SnGe2Si3C6 (P-62m)

This crystal was built from GeSiC2 (P-6m2; itself made from C by substitution) by replacing 33.3% of the Ge by Sn in an ordered pattern.

rVV10: plane-wave DFT (our DFT code), gave the structure
HSE06: hybrid DFT (VASP), at the rVV10 geometry
r2SCAN+rVV10: meta-GGA DFT (our DFT code), relaxed for itself

Computing times, on virtual CPUs of a shared Intel Xeon (Granite Rapids) server
Method | k-points | One run
rVV10 (our DFT code) | 5×5×4 | 44 s on 1 CPU
r2SCAN+rVV10 (our DFT code) | 5×5×4 | 48 s on 1 CPU
HSE06 (VASP) | 3×3×2 | not given
One run is the wall time to compute the 12-atom cell from scratch, at fixed geometry with those k-points, plus any analysis of its bands, orbitals and charges, which differs between methods.

The formation energy's elemental references include diamond-cubic C. The geometry comes from the rVV10 functional, which tends to make lattice constants too large, by up to about 3%.

Property | rVV10 | HSE06 | r2SCAN+rVV10
Band gap (eV) | 1.20 | 1.93 | 1.40
Formation energy (eV/atom) | 0.665 | n/a | 0.664
Volume per atom (Å³) | 16.37 | n/a | 15.64
Bulk modulus (GPa) | n/a | n/a | 87
Harmonic-mean electron mass (m_e) | 0.460 | n/a | 0.429
Harmonic-mean hole mass (m_e) | 0.55 | n/a | 0.55

In rVV10 the gap is indirect; the valence edge is mainly C p; the conduction edge is mainly Si p. The tight-binding model GFN1-xTB disagrees on the harmonic-mean electron mass, giving 0.610 m_e.

At 0 K, rVV10 finds it unstable, with imaginary vibration at the zone centre (down to 31i cm⁻¹), though local-orbital LDA in the program CP2K finds no imaginary vibration at the zone centre. In rVV10 it is unstable against its elements.

The crystal is hexagonal (P-62m). Its primitive cell in extended XYZ format, in Å:
12
Lattice="0 5.6262 0 0 -2.8131 4.8724 7.1664 0 0" pbc="T T T"
C 3.583 0 0
C 3.583 0 3.248
C 3.583 2.813 1.624
C 0 2.006 0
C 0 1.81 3.135
C 0 -1.003 1.738
Si 3.583 -1.872 3.242
Si 3.583 0.941 1.63
Si 3.583 3.744 0
Sn 0 0 0
Ge 0 0 3.248
Ge 0 2.813 1.624